Relaxed structures: NbRh2Zn

In NbRh2Zn, every Rh atom was replaced by Ru or Au. Each began in the structure of NbRh2Zn, and the atoms and the lattice relaxed within its symmetry.

NbRh2Zn (Fm-3m), unstable to distortion according to a learned potential, relaxed in r2SCAN (VASP):
{"group": "Fm-3m", "cell": {"a": 6.168}, "sites": [["Nb", "4a", 0, 0, 0], ["Rh", "8c", 0.25, 0.25, 0.25], ["Zn", "4b", 0, 0, 0.5]]}

NbRh2Zn (Fm-3m), unstable to distortion according to a learned potential, relaxed in PBEsol (VASP):
{"group": "Fm-3m", "cell": {"a": 6.131}, "sites": [["Nb", "4a", 0, 0, 0], ["Rh", "8c", 0.25, 0.25, 0.25], ["Zn", "4b", 0, 0, 0.5]]}

NbRh2Zn (Fm-3m), unstable to distortion according to a learned potential, relaxed in vdW-DF2 (VASP):
{"group": "Fm-3m", "cell": {"a": 6.365}, "sites": [["Nb", "4a", 0, 0, 0], ["Rh", "8c", 0.25, 0.25, 0.25], ["Zn", "4b", 0, 0, 0.5]]}

NbRu2Zn (Fm-3m), relaxed in vdW-DF2 (VASP):
{"group": "Fm-3m", "cell": {"a": 6.335}, "sites": [["Nb", "4a", 0, 0, 0], ["Ru", "8c", 0.25, 0.25, 0.25], ["Zn", "4b", 0, 0, 0.5]]}

NbAu2Zn (Fm-3m), unstable to distortion according to a learned potential, relaxed in PBEsol (VASP):
{"group": "Fm-3m", "cell": {"a": 6.414}, "sites": [["Au", "8c", 0.25, 0.25, 0.25], ["Nb", "4a", 0, 0, 0], ["Zn", "4b", 0, 0, 0.5]]}

NbAu2Zn (Fm-3m), unstable to distortion according to a learned potential, relaxed in vdW-DF2 (VASP):
{"group": "Fm-3m", "cell": {"a": 6.714}, "sites": [["Au", "8c", 0.25, 0.25, 0.25], ["Nb", "4a", 0, 0, 0], ["Zn", "4b", 0, 0, 0.5]]}

NbAu2Zn (Fm-3m), held on the lattice of NbRh2Zn, relaxed in r2SCAN (VASP):
{"group": "Fm-3m", "cell": {"a": 6.168}, "sites": [["Au", "8c", 0.25, 0.25, 0.25], ["Nb", "4a", 0, 0, 0], ["Zn", "4b", 0, 0, 0.5]]}

NbAu2Zn (Fm-3m), held on the lattice of NbRh2Zn, relaxed in PBEsol (VASP):
{"group": "Fm-3m", "cell": {"a": 6.131}, "sites": [["Au", "8c", 0.25, 0.25, 0.25], ["Nb", "4a", 0, 0, 0], ["Zn", "4b", 0, 0, 0.5]]}

NbAu2Zn (Fm-3m), held on the lattice of NbRh2Zn, relaxed in vdW-DF2 (VASP):
{"group": "Fm-3m", "cell": {"a": 6.365}, "sites": [["Au", "8c", 0.25, 0.25, 0.25], ["Nb", "4a", 0, 0, 0], ["Zn", "4b", 0, 0, 0.5]]}
